SbGaAs2 (P3m1)

SbGaAs2 was built from InGaN2 (P3m1) by replacing In by Sb, then replacing N by As.

How was it computed?
We optimised the atoms and lattice with plane-wave PBE+D3(BJ) in VASP, keeping the symmetry.

Computing times, on virtual CPUs of a shared server
Method | k-points | One run
PBE+D3(BJ) (VASP) | 12×12×5 | 98 s on 1 CPU
rSCAN (VASP) | 12×12×5 | 4.7 min on 1 CPU
One run is the wall time to compute the 4-atom cell from scratch, at fixed geometry with those k-points, plus any analysis of its bands, orbitals and charges, which differs between methods.

A machine-learned potential finds that this structure, once disturbed, distorts and gains at least 91 meV per atom. The density of states is a broadened average over interpolated bands, and can be 20% or more from the value at the Fermi level itself. The Fermi velocity is from interpolated bands, which at times puts it 10 to 20% too low.

Where are the atoms?
The crystal is trigonal (P3m1). Its primitive cell in extended XYZ format, in Å:
4
Lattice="1.9835 3.4355 0 1.9835 -3.4355 0 0 0 -8.1591" pbc="T T T"
As 1.984 1.145 -1.408
As 0 0 -4.778
Ga 1.984 1.145 -4.005
Sb 0 0 -8.098

What is known of its stability?
At 0 K, PBE+D3(BJ) finds no imaginary vibration at the zone centre, though local-orbital LDA in the program SIESTA finds it unstable against strain. In PBE+D3(BJ) it is unstable against its elements.

What does the calculation predict?
Formation energy (eV/atom): PBE+D3(BJ) gives 0.064
Volume per atom (Å³): PBE+D3(BJ) gives 27.80
Density of states at E_F (states/eV per atom): PBE+D3(BJ) gives 0.17
Highest phonon at Γ (cm⁻¹): PBE+D3(BJ) gives 270
Mean Fermi velocity (10⁵ m/s): PBE+D3(BJ) gives 5.6

It has no band gap in PBE+D3(BJ). Local-orbital revPBE+D3(BJ) in the program CP2K has no result, as it failed a test of convergence.